Relaxed structures: SrPt2As2

Films of SrPt2As2 with (010) faces were cut to different thicknesses. Each has the bulk's composition, and bare surfaces. The in-plane lattice was held at the bulk's, and all atoms relaxed.

The (010) surface of SrPt2As2 (P21/c), 4.5 Å film, relaxed in r2SCAN (VASP):
20
Lattice="8.9637 0.0196 0 -0.1069 9.8737 0 0 0 15.9608" pbc="T T F"
As 3.312 3.862 6.613
As 7.794 3.871 6.613
Sr 3.282 7.318 6.707
Sr 7.764 7.328 6.707
As 1.104 0.452 6.923
As 5.586 0.461 6.923
Pt 1.068 4.81 7.138
Pt 5.55 4.819 7.138
Pt 3.344 1.417 7.364
Pt 7.826 1.427 7.364
Pt 1.031 8.466 8.597
Pt 5.513 8.476 8.597
Pt 3.307 5.074 8.823
Pt 7.789 5.084 8.823
As 3.27 9.432 9.038
As 7.752 9.442 9.038
Sr 1.093 2.565 9.254
Sr 5.575 2.575 9.254
As 1.063 6.022 9.347
As 5.544 6.032 9.347

The (010) surface of SrPt2As2 (P21/c), 4.5 Å film, relaxed in PBEsol (VASP):
20
Lattice="8.875 0.0001 0 -0.1273 9.8797 0 0 0 15.9608" pbc="T T F"
As 3.262 3.835 6.616
As 7.7 3.835 6.616
Sr 3.238 7.264 6.728
Sr 7.675 7.264 6.728
As 1.078 0.45 6.936
As 5.516 0.45 6.936
Pt 1.044 4.816 7.141
Pt 5.481 4.816 7.141
Pt 3.299 1.439 7.391
Pt 7.737 1.439 7.391
Pt 1.011 8.441 8.57
Pt 5.448 8.441 8.57
Pt 3.266 5.063 8.82
Pt 7.704 5.063 8.82
As 3.232 9.43 9.025
As 7.669 9.43 9.025
Sr 1.073 2.615 9.232
Sr 5.51 2.616 9.232
As 1.048 6.045 9.345
As 5.486 6.045 9.345

The (010) surface of SrPt2As2 (P21/c), 6.7 Å film, relaxed in r2SCAN (VASP):
30
Lattice="8.9637 0.0196 0 -0.1069 9.8737 0 0 0 18.1965" pbc="T T F"
As 1.129 0.099 6.675
As 5.61 0.109 6.675
As 3.342 3.709 6.776
As 7.824 3.718 6.776
Sr 3.289 7.471 6.85
Sr 7.771 7.481 6.85
Pt 3.364 1.175 7.021
Pt 7.846 1.184 7.021
Pt 1.095 4.79 7.197
Pt 5.577 4.8 7.197
Sr 1.116 2.361 9.098
Sr 5.598 2.37 9.098
Pt 3.326 4.969 9.098
Pt 7.808 4.979 9.098
As 1.07 6.301 9.098
As 5.552 6.311 9.098
Pt 1.029 8.81 9.098
Pt 5.511 8.82 9.098
As 3.269 9.766 9.098
As 7.75 9.776 9.098
Pt 1.095 4.79 10.999
Pt 5.577 4.8 10.999
Pt 3.364 1.174 11.176
Pt 7.846 1.185 11.176
Sr 3.289 7.471 11.346
Sr 7.771 7.481 11.346
As 3.342 3.709 11.42
As 7.823 3.719 11.42
As 1.128 0.099 11.521
As 5.61 0.109 11.521

The (010) surface of SrPt2As2 (P21/c), 6.7 Å film, relaxed in PBEsol (VASP):
30
Lattice="8.875 0.0001 0 -0.1273 9.8797 0 0 0 18.1965" pbc="T T F"
As 1.113 0.101 6.712
As 5.551 0.101 6.712
As 3.3 3.688 6.784
As 7.738 3.689 6.784
Sr 3.237 7.464 6.896
Sr 7.675 7.464 6.896
Pt 3.328 1.189 7.023
Pt 7.766 1.189 7.024
Pt 1.077 4.776 7.219
Pt 5.515 4.776 7.219
Sr 1.103 2.365 9.098
Sr 5.54 2.365 9.098
Pt 3.284 4.97 9.098
Pt 7.721 4.97 9.098
As 1.048 6.316 9.098
As 5.486 6.316 9.098
Pt 0.997 8.793 9.098
Pt 5.435 8.793 9.098
As 3.217 9.777 9.098
As 7.654 9.777 9.098
Pt 1.077 4.776 10.978
Pt 5.515 4.776 10.978
Pt 3.329 1.189 11.173
Pt 7.766 1.189 11.173
Sr 3.237 7.464 11.301
Sr 7.675 7.464 11.301
As 3.3 3.689 11.413
As 7.738 3.689 11.413
As 1.113 0.101 11.484
As 5.551 0.101 11.485
